Relaxed structures: InGa2AlS6

One point defect at a time was put into InGa2AlS6: In-on-Al antisite; S vacancy (next to 1 Al, 1 Ga and 1 In); In interstitial. The perfect cell has 40 atoms. Its lattice was held, and the atoms relaxed.

InGa2AlS6 (C2/c), relaxed in r2SCAN:
{"group": "C2/c", "cell": {"a": 11.957, "b": 10.953, "c": 6.369, "beta": 102.04}, "sites": [["Al", "4e", 0, 0.4025, 0.25], ["Ga", "8f", 0.192, 0.0935, 0.3027], ["In", "4e", 0, 0.2325, 0.75], ["S", "8f", 0.1085, 0.4213, 0.6142], ["S", "8f", 0.1272, 0.2662, 0.1228], ["S", "8f", 0.1314, 0.0768, 0.6133]]}

InGa2AlS6 (C2/c), relaxed in r2SCAN+D3(BJ)-ATM:
{"group": "C2/c", "cell": {"a": 11.902, "b": 10.911, "c": 6.348, "beta": 101.96}, "sites": [["Al", "4e", 0, 0.403, 0.25], ["Ga", "8f", 0.1919, 0.0939, 0.3018], ["In", "4e", 0, 0.2327, 0.75], ["S", "8f", 0.1087, 0.4215, 0.6143], ["S", "8f", 0.128, 0.2671, 0.1225], ["S", "8f", 0.1309, 0.0768, 0.6125]]}

A neutral In-on-Al antisite in InGa2AlS6 (C2/c), 40-atom cell, relaxed in r2SCAN:
{"group": "C2", "cell": {"a": 15.547, "b": 10.953, "c": 11.957, "beta": 126.74}, "sites": [["Al", "2b", 0, 0.2202, 0.5], ["Al", "4c", 0.2475, 0.0258, 0.7484], ["Ga", "4c", 0.0241, 0.0343, 0.8299], ["Ga", "4c", 0.0268, 0.5308, 0.3367], ["Ga", "4c", 0.2233, 0.2199, 0.4159], ["Ga", "4c", 0.2284, 0.7163, 0.9176], ["In", "2a", 0, 0.3577, 0], ["In", "2a", 0, 0.7244, 0], ["In", "2b", 0, 0.8525, 0.5], ["In", "4c", 0.2471, 0.3933, 0.7471], ["S", "4c", 0.0624, 0.3585, 0.6891], ["S", "4c", 0.0661, 0.0449, 0.6734], ["S", "4c", 0.0679, 0.205, 0.2007], ["S", "4c", 0.0684, 0.703, 0.7055], ["S", "4c", 0.0717, 0.8647, 0.2088], ["S", "4c", 0.0722, 0.5381, 0.1839], ["S", "4c", 0.1769, 0.0469, 0.0491], ["S", "4c", 0.1797, 0.5526, 0.5526], ["S", "4c", 0.1817, 0.2032, 0.5725], ["S", "4c", 0.1852, 0.8909, 0.5586], ["S", "4c", 0.1863, 0.392, 0.0583], ["S", "4c", 0.1949, 0.7025, 0.0823]]}

A neutral In-on-Al antisite in InGa2AlS6 (C2/c), 40-atom cell, relaxed in PBEsol:
{"group": "C2", "cell": {"a": 15.471, "b": 10.893, "c": 11.882, "beta": 126.66}, "sites": [["Al", "2b", 0, 0.2184, 0.5], ["Al", "4c", 0.2476, 0.0257, 0.7483], ["Ga", "4c", 0.0222, 0.033, 0.8284], ["Ga", "4c", 0.0252, 0.5297, 0.3358], ["Ga", "4c", 0.2251, 0.2202, 0.4173], ["Ga", "4c", 0.2307, 0.7161, 0.9193], ["In", "2a", 0, 0.358, 0], ["In", "2a", 0, 0.7249, 0], ["In", "2b", 0, 0.8509, 0.5], ["In", "4c", 0.2467, 0.3916, 0.7463], ["S", "4c", 0.0635, 0.3549, 0.6925], ["S", "4c", 0.0657, 0.0444, 0.6726], ["S", "4c", 0.0671, 0.707, 0.7097], ["S", "4c", 0.0676, 0.2072, 0.2027], ["S", "4c", 0.0722, 0.5379, 0.1839], ["S", "4c", 0.0739, 0.8611, 0.2136], ["S", "4c", 0.1734, 0.0475, 0.0503], ["S", "4c", 0.1744, 0.5567, 0.5558], ["S", "4c", 0.1822, 0.2009, 0.5731], ["S", "4c", 0.1842, 0.8943, 0.5541], ["S", "4c", 0.1855, 0.3949, 0.0544], ["S", "4c", 0.1955, 0.7008, 0.0833]]}

A neutral In-on-Al antisite in InGa2AlS6 (C2/c), 40-atom cell, relaxed in r2SCAN+D3(BJ)-ATM:
{"group": "C2", "cell": {"a": 15.499, "b": 10.911, "c": 11.902, "beta": 126.74}, "sites": [["Al", "2b", 0, 0.2197, 0.5], ["Al", "4c", 0.2475, 0.0261, 0.7483], ["Ga", "4c", 0.0237, 0.034, 0.8298], ["Ga", "4c", 0.0264, 0.5305, 0.3366], ["Ga", "4c", 0.2237, 0.2202, 0.416], ["Ga", "4c", 0.2288, 0.7165, 0.9177], ["In", "2a", 0, 0.3581, 0], ["In", "2a", 0, 0.7239, 0], ["In", "2b", 0, 0.8526, 0.5], ["In", "4c", 0.247, 0.3929, 0.7471], ["S", "4c", 0.0625, 0.3576, 0.6899], ["S", "4c", 0.066, 0.0451, 0.6735], ["S", "4c", 0.0681, 0.2051, 0.2005], ["S", "4c", 0.0684, 0.7035, 0.7057], ["S", "4c", 0.0718, 0.8639, 0.2092], ["S", "4c", 0.0723, 0.5381, 0.1843], ["S", "4c", 0.1765, 0.0469, 0.0495], ["S", "4c", 0.179, 0.553, 0.5533], ["S", "4c", 0.1818, 0.2028, 0.5724], ["S", "4c", 0.1851, 0.8918, 0.5577], ["S", "4c", 0.1863, 0.3928, 0.0574], ["S", "4c", 0.1951, 0.7021, 0.0823]]}

A neutral S vacancy (next to 1 Al, 1 Ga and 1 In) in InGa2AlS6 (C2/c), 40-atom cell, relaxed in r2SCAN:
39
Lattice="4.6384 -5.4767 6.2381 4.6384 5.4767 6.2381 -7.3187 5.4767 6.2155" pbc="T T T"
S 0.456 0.595 3.742
Ga 1.242 -1.156 4.965
S 3.224 2.588 5.441
S 3.479 -0.883 5.526
S -2.469 4.614 5.544
In -0.045 2.362 5.579
S -5.897 4.659 6.886
S 0.225 -1.007 6.978
Ga 2.085 6.457 7.448
In 4.319 2.92 7.796
Al -1.999 4.83 7.826
Al 4.039 -1.337 7.851
Ga 0.603 1.037 7.917
Ga -5.584 6.506 8.134
S 2.211 4.353 8.391
S -3.187 2.932 8.49
S 2.862 0.748 8.607
S 2.601 -2.8 8.738
S -3.303 6.522 8.702
S -0.504 0.934 9.93
S -0.883 4.725 10.042
S 5.3 2.436 10.097
S -0.718 8.135 10.071
S 5.086 -1.073 10.227
Ga 7.388 -0.963 10.531
Ga 1.478 4.58 10.542
Al 3.54 1.002 10.933
In -2.281 2.596 10.869
Al -2.302 6.605 10.942
Ga -0.077 -0.939 11.172
S 2.024 6.478 11.648
S 7.862 0.88 11.731
S 1.918 2.64 11.661
S -1.487 6.423 13.137
S 4.376 0.84 13.179
S -1.388 2.952 13.271
Ga 0.782 6.577 13.508
In 2.908 3.043 13.976
S 1.22 4.771 14.826

A neutral S vacancy (next to 1 Al, 1 Ga and 1 In) in InGa2AlS6 (C2/c), 40-atom cell, relaxed in PBEsol:
39
Lattice="4.6082 -5.4465 6.2134 4.6082 5.4465 6.2134 -7.2735 5.4465 6.1927" pbc="T T T"
S 0.381 0.595 3.701
Ga 1.222 -1.123 4.93
S 3.164 2.543 5.436
S 3.469 -0.864 5.478
In -0.239 2.392 5.497
S -2.417 4.543 5.514
S -5.855 4.606 6.85
S 0.281 -1.023 6.986
Ga 2.085 6.458 7.471
Al 4.091 -1.24 7.803
Ga 0.563 1.088 7.826
In 4.271 2.904 7.775
Al -1.972 4.787 7.805
Ga -5.568 6.469 8.092
S 2.159 4.314 8.339
S -3.219 2.923 8.476
S 2.825 0.775 8.562
S 2.654 -2.733 8.747
S -3.29 6.485 8.664
S -0.436 0.962 9.913
S 5.32 2.411 10.04
S -0.886 4.681 10.001
S -0.692 8.033 10.028
S 5.053 -1.014 10.163
Ga 7.35 -0.964 10.522
Ga 1.461 4.513 10.499
In -2.261 2.554 10.828
Al 3.564 0.989 10.871
Al -2.333 6.532 10.904
Ga -0.077 -0.96 11.103
S 1.9 2.582 11.627
S 1.952 6.45 11.581
S 7.81 0.893 11.715
S 4.36 0.838 13.134
S -1.519 6.319 13.118
S -1.316 2.96 13.2
Ga 0.753 6.517 13.486
In 2.9 3.017 13.915
S 1.297 4.777 14.839

A neutral S vacancy (next to 1 Al, 1 Ga and 1 In) in InGa2AlS6 (C2/c), 40-atom cell, relaxed in r2SCAN+D3(BJ)-ATM:
39
Lattice="4.6204 -5.4553 6.2212 4.6204 5.4553 6.2212 -7.282 5.4553 6.1924" pbc="T T T"
S 0.442 0.607 3.727
Ga 1.236 -1.135 4.946
S 3.202 2.566 5.432
S 3.471 -0.873 5.5
In -0.16 2.376 5.541
S -2.438 4.573 5.525
S -5.86 4.632 6.859
S 0.226 -0.986 6.956
Ga 2.087 6.448 7.443
Al 4.055 -1.291 7.824
In 4.302 2.908 7.775
Al -1.976 4.801 7.808
Ga 0.586 1.074 7.869
Ga -5.557 6.482 8.102
S 2.206 4.338 8.364
S -3.183 2.917 8.47
S 2.841 0.762 8.578
S 2.606 -2.756 8.713
S -3.284 6.49 8.671
S -0.485 0.93 9.903
S -0.869 4.693 10.009
S -0.702 8.08 10.044
S 5.305 2.43 10.065
S 5.07 -1.046 10.186
Ga 7.366 -0.966 10.515
Ga 1.478 4.541 10.508
In -2.26 2.57 10.838
Al 3.556 0.992 10.89
Al -2.306 6.56 10.91
Ga -0.066 -0.95 11.13
S 1.923 2.612 11.629
S 1.997 6.451 11.606
S 7.84 0.876 11.712
S 4.375 0.834 13.142
S -1.484 6.37 13.107
S -1.353 2.947 13.223
Ga 0.778 6.54 13.483
In 2.916 3.022 13.936
S 1.24 4.747 14.795

A neutral In interstitial in InGa2AlS6 (C2/c), 40-atom cell, relaxed in r2SCAN:
41
Lattice="4.6384 -5.4767 6.2381 4.6384 5.4767 6.2381 -7.3187 5.4767 6.2155" pbc="T T T"
S 0.752 0.899 3.815
In -1.106 2.631 4.654
S 3.51 2.64 5.399
S 3.559 -0.782 5.518
S -2.559 4.642 5.478
Ga 1.975 0.924 5.793
S -5.968 4.644 6.872
S -0.16 2.926 7.02
S 0.139 -1.205 7.218
Ga 2.036 6.445 7.457
Al 4.353 -1.091 7.729
Al -1.809 4.405 7.718
Ga 0.631 0.922 7.856
In 4.478 2.746 7.879
Ga -5.435 6.498 8.021
S 2.693 -2.635 8.521
S -3.454 2.906 8.54
S 2.576 4.553 8.642
S -3.199 6.293 8.628
S 2.886 0.764 8.696
S 5.141 -0.941 10.032
S -0.451 0.892 9.971
S -0.944 4.572 9.986
S 5.429 2.444 10.177
S -0.569 7.937 10.201
Ga 7.35 -0.978 10.542
Ga 1.216 4.385 10.451
In -2.325 2.4 10.813
Al 3.749 0.942 10.864
Al -2.198 6.387 10.947
In 4.164 4.341 11.083
Ga -0.184 -0.994 11.161
S 2.087 2.629 11.619
S 2.011 6.151 11.724
S 7.845 0.805 11.784
S -1.274 2.901 13.144
S 4.418 0.787 13.168
S -1.39 6.253 13.18
Ga 0.849 6.477 13.664
In 2.909 2.814 14.166
S 1.287 4.651 14.919

A neutral In interstitial in InGa2AlS6 (C2/c), 40-atom cell, relaxed in PBEsol:
41
Lattice="4.6082 -5.4465 6.2134 4.6082 5.4465 6.2134 -7.2735 5.4465 6.1927" pbc="T T T"
S 0.741 0.9 3.792
In -1.095 2.608 4.631
S 3.502 2.627 5.382
S -2.538 4.62 5.447
S 3.519 -0.8 5.476
Ga 1.943 0.921 5.797
S -5.982 4.626 6.817
S -0.118 2.92 6.986
S 0.173 -1.206 7.183
Ga 2.018 6.408 7.455
Al 4.317 -1.093 7.683
Al -1.796 4.386 7.681
Ga 0.567 0.915 7.876
In 4.464 2.709 7.858
Ga -5.412 6.466 7.971
S 2.633 -2.588 8.499
S -3.473 2.925 8.499
S 2.849 0.753 8.642
S 2.569 4.509 8.614
S -3.185 6.253 8.595
S -0.954 4.542 9.94
S 5.099 -0.935 9.976
S -0.403 0.941 9.999
S 5.43 2.408 10.142
S -0.53 7.858 10.144
Ga 1.201 4.352 10.418
Ga 7.301 -0.978 10.497
Al 3.723 0.928 10.815
In -2.344 2.401 10.768
Al -2.206 6.351 10.89
In 4.143 4.307 11.023
Ga -0.192 -1.011 11.108
S 2.073 2.595 11.582
S 7.769 0.818 11.74
S 2.013 6.108 11.686
S 4.378 0.768 13.119
S -1.231 2.917 13.08
S -1.39 6.19 13.12
Ga 0.837 6.448 13.613
In 2.887 2.797 14.102
S 1.374 4.685 14.92

A neutral In interstitial in InGa2AlS6 (C2/c), 40-atom cell, relaxed in r2SCAN+D3(BJ)-ATM:
41
Lattice="4.6204 -5.4553 6.2212 4.6204 5.4553 6.2212 -7.282 5.4553 6.1924" pbc="T T T"
S 0.749 0.898 3.796
In -1.098 2.619 4.642
S 3.502 2.633 5.385
S 3.535 -0.787 5.499
S -2.546 4.626 5.457
Ga 1.964 0.924 5.775
S -5.94 4.625 6.844
S -0.147 2.921 7
S 0.154 -1.204 7.196
Ga 2.03 6.419 7.442
Al 4.336 -1.085 7.705
Al -1.798 4.393 7.693
Ga 0.625 0.92 7.837
In 4.464 2.736 7.862
Ga -5.407 6.477 7.985
S 2.681 -2.622 8.5
S -3.446 2.903 8.51
S 2.568 4.526 8.615
S -3.183 6.268 8.602
S 2.873 0.762 8.669
S -0.449 0.896 9.942
S 5.123 -0.937 10.002
S -0.936 4.554 9.953
S 5.423 2.428 10.151
S -0.548 7.897 10.167
Ga 1.216 4.359 10.425
Ga 7.323 -0.973 10.514
Al 3.736 0.935 10.833
In -2.32 2.401 10.778
Al -2.187 6.362 10.909
In 4.155 4.322 11.049
Ga -0.18 -0.992 11.12
S 2.076 2.606 11.591
S 2.011 6.124 11.69
S 7.822 0.802 11.759
S 4.405 0.78 13.131
S -1.249 2.9 13.097
S -1.379 6.225 13.136
Ga 0.851 6.454 13.622
In 2.906 2.802 14.124
S 1.298 4.636 14.877
